Relaxed structures: Ge7Si

One point defect at a time was put into Ge7Si: Si vacancy; Ge-on-Si antisite; H interstitial. The perfect cell has 32 atoms. Its lattice was held, and the atoms relaxed.

Ge7Si (R3m), relaxed in PBE (GPAW):
{"group": "R3m", "cell": {"a": 4.05, "c": 39.64}, "sites": [["Ge", "3a", 0, 0, 0.1886], ["Ge", "3a", 0, 0, 0.4379], ["Ge", "3a", 0, 0, 0.5008], ["Ge", "3a", 0, 0, 0.6871], ["Ge", "3a", 0, 0, 0.75], ["Ge", "3a", 0, 0, 0.9363], ["Ge", "3a", 0, 0, 0.9993], ["Si", "3a", 0, 0, 0.25]]}

A neutral Si vacancy in Ge7Si (R3m), 32-atom cell, spin-polarized, relaxed in PBE (GPAW):
{"group": "R3m", "cell": {"a": 8.101, "c": 39.64}, "sites": [["Ge", "3a", 0, 0, 0.0014], ["Ge", "3a", 0, 0, 0.0646], ["Ge", "3a", 0, 0, 0.2482], ["Ge", "3a", 0, 0, 0.3131], ["Ge", "3a", 0, 0, 0.4992], ["Ge", "3a", 0, 0, 0.5622], ["Ge", "3a", 0, 0, 0.7981], ["Ge", "9b", 0.0001, 0.5, 0.3135], ["Ge", "9b", 0.0004, 0.5002, 0.0662], ["Ge", "9b", 0.0031, 0.5016, 0.8126], ["Ge", "9b", 0.0047, 0.5023, 0.5609], ["Ge", "9b", 0.0148, 0.5074, 0.497], ["Ge", "9b", 0.1667, 0.3334, 0.5835], ["Ge", "9b", 0.1677, 0.3355, 0.3359], ["Si", "9b", 0.0012, 0.5006, 0.7515]]}

A neutral Ge-on-Si antisite in Ge7Si (R3m), 32-atom cell, relaxed in PBE (GPAW):
{"group": "R3m", "cell": {"a": 8.101, "c": 39.64}, "sites": [["Ge", "3a", 0, 0, 0.0006], ["Ge", "3a", 0, 0, 0.0637], ["Ge", "3a", 0, 0, 0.2499], ["Ge", "3a", 0, 0, 0.3125], ["Ge", "3a", 0, 0, 0.4993], ["Ge", "3a", 0, 0, 0.5622], ["Ge", "3a", 0, 0, 0.75], ["Ge", "3a", 0, 0, 0.8125], ["Ge", "9b", 0.0008, 0.5004, 0.0005], ["Ge", "9b", 0.0046, 0.5023, 0.0634], ["Ge", "9b", 0.1667, 0.3333, 0.6462], ["Ge", "9b", 0.1667, 0.3334, 0.5833], ["Ge", "9b", 0.1668, 0.3335, 0.1447], ["Ge", "9b", 0.1669, 0.3337, 0.8956], ["Ge", "9b", 0.1671, 0.3341, 0.8328], ["Si", "9b", 0.1668, 0.3335, 0.0833]]}

A neutral H interstitial in Ge7Si (R3m), 32-atom cell, relaxed in PBE (GPAW):
33
Lattice="-4.0503 7.0153 0 -4.0503 -7.0153 0 0 4.6769 13.2132" pbc="T T T"
Ge -4.05 0.012 0.006
Ge -4.05 7.448 2.357
Ge -4.05 -0.022 2.499
Ge -6.117 3.469 2.489
Ge -1.983 3.469 2.489
H -4.05 5.794 2.859
Si -4.05 -2.35 3.309
Si -6.023 1.192 3.324
Si -2.076 1.192 3.324
Si -4.05 4.306 3.422
Ge -4.05 -2.36 5.732
Ge -6.087 1.149 5.749
Ge -2.013 1.149 5.749
Ge -4.05 4.622 5.804
Ge -4.05 2.286 6.602
Ge 0 2.329 6.581
Ge -6.081 5.821 6.57
Ge -2.019 5.821 6.57
Ge -4.05 2.336 9.078
Ge -6.075 5.84 9.062
Ge -2.025 5.84 9.062
Ge -4.05 9.348 9.072
Ge -4.05 0.002 9.868
Ge -6.077 3.504 9.894
Ge -2.023 3.504 9.894
Ge -4.05 7.008 9.884
Ge -4.05 0.052 12.343
Ge -6.067 3.52 12.387
Ge -2.033 3.52 12.387
Ge -4.05 7.015 12.376
Ge -4.05 -2.286 13.128
Ge -6.063 8.193 13.206
Ge -2.036 8.193 13.206
